Relaxed structures: Mg3ZnO4

In Mg3ZnO4, one O atom in 16 (site 3 of 4) was replaced by N, F or Cl. All runs used one cell of 32 atoms, in which the atoms and the lattice relaxed.

N substituting for O (site 3 of 4) in Mg3ZnO4 (Pmm2), 1 in 16, spin-polarized, relaxed in PBEsol (VASP):
{"group": "Fmm2", "cell": {"a": 8.489, "b": 13.97, "c": 12.078}, "sites": [["Mg", "8b", 0.25, 0.25, 0.4576], ["Mg", "8c", 0, 0.125, 0.0412], ["Mg", "8c", 0, 0.126, 0.5404], ["Mg", "8d", 0.2469, 0, 0.9581], ["Mg", "16e", 0.2499, 0.1253, 0.2088], ["N", "4a", 0, 0, 0.4559], ["O", "4a", 0, 0, 0.9593], ["O", "8b", 0.25, 0.25, 0.2916], ["O", "8c", 0, 0.1235, 0.2075], ["O", "8c", 0, 0.1266, 0.7076], ["O", "8c", 0, 0.2492, 0.9593], ["O", "8d", 0.2426, 0, 0.7907], ["O", "16e", 0.2478, 0.1258, 0.0421], ["Zn", "4a", 0, 0, 0.297], ["Zn", "4a", 0, 0, 0.7902], ["Zn", "8c", 0, 0.2487, 0.293]]}

F substituting for O (site 3 of 4) in Mg3ZnO4 (Pmm2), 1 in 16, relaxed in PBEsol (VASP):
{"group": "Fmm2", "cell": {"a": 8.471, "b": 14.097, "c": 12.188}, "sites": [["F", "4a", 0, 0, 0.4771], ["Mg", "8b", 0.25, 0.25, 0.4564], ["Mg", "8c", 0, 0.1259, 0.0389], ["Mg", "8c", 0, 0.1317, 0.5467], ["Mg", "8d", 0.2425, 0, 0.9584], ["Mg", "16e", 0.2493, 0.1257, 0.2096], ["O", "4a", 0, 0, 0.9597], ["O", "8b", 0.25, 0.25, 0.2915], ["O", "8c", 0, 0.1233, 0.7094], ["O", "8c", 0, 0.1288, 0.2018], ["O", "8c", 0, 0.2491, 0.96], ["O", "8d", 0.239, 0, 0.295], ["O", "16e", 0.2455, 0.1239, 0.5402], ["Zn", "4a", 0, 0, 0.2705], ["Zn", "4a", 0, 0, 0.7919], ["Zn", "8c", 0, 0.2495, 0.7928]]}

Cl substituting for O (site 3 of 4) in Mg3ZnO4 (Pmm2), 1 in 16, relaxed in PBEsol (VASP):
{"group": "Fmm2", "cell": {"a": 8.652, "b": 14.204, "c": 12.249}, "sites": [["Cl", "4a", 0, 0, 0.4496], ["Mg", "8b", 0.25, 0.25, 0.4568], ["Mg", "8c", 0, 0.127, 0.0419], ["Mg", "8c", 0, 0.142, 0.5535], ["Mg", "8d", 0.2267, 0, 0.9581], ["Mg", "16e", 0.2488, 0.1264, 0.7112], ["O", "4a", 0, 0, 0.9637], ["O", "8b", 0.25, 0.25, 0.2932], ["O", "8c", 0, 0.1268, 0.7116], ["O", "8c", 0, 0.13, 0.2043], ["O", "8c", 0, 0.247, 0.9602], ["O", "8d", 0.2476, 0, 0.7909], ["O", "16e", 0.2478, 0.1257, 0.5423], ["Zn", "4a", 0, 0, 0.2538], ["Zn", "4a", 0, 0, 0.7873], ["Zn", "8c", 0, 0.2498, 0.7954]]}
